Relaxed structures: Sc4Pt2PdCu

One point defect at a time was put into Sc4Pt2PdCu: Pd vacancy; Cu-on-Pd antisite; Pd-on-Pt antisite. The perfect cell has 32 atoms. Its lattice was held, and the atoms relaxed.

A neutral Pd vacancy in Sc4Pt2PdCu (R-3m), 32-atom cell, relaxed in r2SCAN:
{"group": "R-3m", "cell": {"a": 9.253, "c": 22.681}, "sites": [["Cu", "3b", 0, 0, 0.5], ["Cu", "9d", 0, 0.5, 0.5], ["Pd", "9e", 0, 0.5, 0], ["Pt", "6c", 0, 0, 0.2496], ["Pt", "18h", 0.0016, 0.5008, 0.2493], ["Sc", "6c", 0, 0, 0.1239], ["Sc", "6c", 0, 0, 0.375], ["Sc", "18h", 0.0019, 0.5009, 0.8746], ["Sc", "18h", 0.0054, 0.5027, 0.6249]]}

A neutral Pd vacancy in Sc4Pt2PdCu (R-3m), 32-atom cell, relaxed in PBEsol:
{"group": "R-3m", "cell": {"a": 9.183, "c": 22.505}, "sites": [["Cu", "3b", 0, 0, 0.5], ["Cu", "9d", 0, 0.5, 0.5], ["Pd", "9e", 0, 0.5, 0], ["Pt", "6c", 0, 0, 0.25], ["Pt", "18h", 0.0026, 0.5013, 0.2494], ["Sc", "6c", 0, 0, 0.1237], ["Sc", "6c", 0, 0, 0.3749], ["Sc", "18h", 0.0021, 0.5011, 0.8745], ["Sc", "18h", 0.006, 0.503, 0.6249]]}

A neutral Cu-on-Pd antisite in Sc4Pt2PdCu (R-3m), 32-atom cell, relaxed in r2SCAN:
{"group": "R-3m", "cell": {"a": 9.253, "c": 22.681}, "sites": [["Cu", "3a", 0, 0, 0], ["Cu", "3b", 0, 0, 0.5], ["Cu", "9d", 0, 0.5, 0.5], ["Pd", "9e", 0, 0.5, 0], ["Pt", "6c", 0, 0, 0.2496], ["Pt", "18h", 0.0002, 0.5001, 0.2501], ["Sc", "6c", 0, 0, 0.125], ["Sc", "6c", 0, 0, 0.3755], ["Sc", "18h", 0.0004, 0.5002, 0.8742], ["Sc", "18h", 0.0016, 0.5008, 0.6244]]}

A neutral Cu-on-Pd antisite in Sc4Pt2PdCu (R-3m), 32-atom cell, relaxed in PBEsol:
{"group": "R-3m", "cell": {"a": 9.183, "c": 22.505}, "sites": [["Cu", "3a", 0, 0, 0], ["Cu", "3b", 0, 0, 0.5], ["Cu", "9d", 0, 0.5, 0.5], ["Pd", "9e", 0, 0.5, 0], ["Pt", "6c", 0, 0, 0.2499], ["Pt", "18h", 0.0006, 0.5003, 0.2503], ["Sc", "6c", 0, 0, 0.1251], ["Sc", "6c", 0, 0, 0.3756], ["Sc", "18h", 0.0004, 0.5002, 0.8742], ["Sc", "18h", 0.0017, 0.5008, 0.6243]]}

A neutral Pd-on-Pt antisite in Sc4Pt2PdCu (R-3m), 32-atom cell, relaxed in r2SCAN:
{"group": "R3m", "cell": {"a": 9.253, "c": 22.681}, "sites": [["Cu", "3a", 0, 0, 0.4999], ["Cu", "9b", 0.1676, 0.3352, 0.8339], ["Pd", "3a", 0, 0, 0.0001], ["Pd", "3a", 0, 0, 0.2497], ["Pd", "9b", 0.1668, 0.3336, 0.3333], ["Pt", "3a", 0, 0, 0.7506], ["Pt", "9b", 0.0002, 0.5001, 0.2499], ["Pt", "9b", 0.1671, 0.3341, 0.0831], ["Sc", "3a", 0, 0, 0.1252], ["Sc", "3a", 0, 0, 0.3761], ["Sc", "3a", 0, 0, 0.6243], ["Sc", "3a", 0, 0, 0.8742], ["Sc", "9b", 0.0004, 0.5002, 0.3759], ["Sc", "9b", 0.0008, 0.5004, 0.6242], ["Sc", "9b", 0.1669, 0.3337, 0.4592], ["Sc", "9b", 0.1674, 0.3348, 0.2072]]}

A neutral Pd-on-Pt antisite in Sc4Pt2PdCu (R-3m), 32-atom cell, relaxed in PBEsol:
{"group": "R3m", "cell": {"a": 9.183, "c": 22.505}, "sites": [["Cu", "3a", 0, 0, 0.4998], ["Cu", "9b", 0.1675, 0.3349, 0.8337], ["Pd", "3a", 0, 0, 0], ["Pd", "3a", 0, 0, 0.2502], ["Pd", "9b", 0.1669, 0.3338, 0.3334], ["Pt", "3a", 0, 0, 0.7502], ["Pt", "9b", 0.0002, 0.5001, 0.2503], ["Pt", "9b", 0.167, 0.334, 0.0828], ["Sc", "3a", 0, 0, 0.1253], ["Sc", "3a", 0, 0, 0.3761], ["Sc", "3a", 0, 0, 0.6242], ["Sc", "3a", 0, 0, 0.8741], ["Sc", "9b", 0.0003, 0.5002, 0.376], ["Sc", "9b", 0.0006, 0.5003, 0.6241], ["Sc", "9b", 0.1668, 0.3336, 0.4592], ["Sc", "9b", 0.1673, 0.3346, 0.2072]]}
